Relaxed structures: NbWTe4

One point defect at a time was put into NbWTe4: Te-on-Nb antisite; W-on-Nb antisite; Te vacancy (next to 3 Nb). The perfect cell has 24 atoms. Its lattice was held, and the atoms relaxed.

NbWTe4 (P-6m2), relaxed in rev-vdW-DF2 (VASP):
{"group": "P-6m2", "cell": {"a": 3.601, "c": 13.888}, "sites": [["Nb", "1c", "1/3", "2/3", 0], ["Te", "2h", "1/3", "2/3", 0.3706], ["Te", "2i", "2/3", "1/3", 0.1343], ["W", "1f", "2/3", "1/3", 0.5]]}

A neutral Te-on-Nb antisite in NbWTe4 (P-6m2), 24-atom cell, relaxed in rev-vdW-DF2 (VASP):
{"group": "Amm2", "cell": {"a": 13.888, "b": 7.202, "c": 12.474}, "sites": [["Nb", "2a", 0, 0, 0.8482], ["Nb", "4d", 0, 0.2261, 0.0943], ["Te", "2a", 0, 0, 0.2891], ["Te", "4c", 0.1281, 0, 0.676], ["Te", "4c", 0.165, 0, 0.1332], ["Te", "4c", 0.3691, 0, 0.8346], ["Te", "4c", 0.3708, 0, 0.3316], ["Te", "8f", 0.1372, 0.2447, 0.9299], ["Te", "8f", 0.3726, 0.2458, 0.583], ["W", "2b", 0.5, 0, 0.1653], ["W", "2b", 0.5, 0, 0.6703], ["W", "4e", 0.5, 0.25, 0.915]]}

A neutral W-on-Nb antisite in NbWTe4 (P-6m2), 24-atom cell, relaxed in rev-vdW-DF2 (VASP):
{"group": "P-6m2", "cell": {"a": 7.202, "c": 13.888}, "sites": [["Nb", "3j", 0.177, 0.354, 0], ["Te", "2h", "1/3", "2/3", 0.1427], ["Te", "2i", "2/3", "1/3", 0.3702], ["Te", "6n", 0.1664, 0.3329, 0.3708], ["Te", "6n", 0.3352, 0.1676, 0.1295], ["W", "1d", "1/3", "2/3", 0.5], ["W", "1e", "2/3", "1/3", 0], ["W", "3k", 0.3342, 0.1671, 0.5]]}

A neutral Te vacancy (next to 3 Nb) in NbWTe4 (P-6m2), 24-atom cell, relaxed in rev-vdW-DF2 (VASP):
{"group": "P3m1", "cell": {"a": 7.202, "c": 13.888}, "sites": [["Nb", "1b", "1/3", "2/3", 0.9969], ["Nb", "3d", 0.3799, 0.1899, 0.9959], ["Te", "1a", 0, 0, 0.8969], ["Te", "1b", "1/3", "2/3", 0.3721], ["Te", "1b", "1/3", "2/3", 0.6287], ["Te", "3d", 0.0019, 0.5009, 0.8569], ["Te", "3d", 0.0038, 0.5019, 0.136], ["Te", "3d", 0.3317, 0.1659, 0.6299], ["Te", "3d", 0.3332, 0.1666, 0.371], ["W", "1a", 0, 0, 0.5001], ["W", "3d", 0.5006, 0.0012, 0.5007]]}
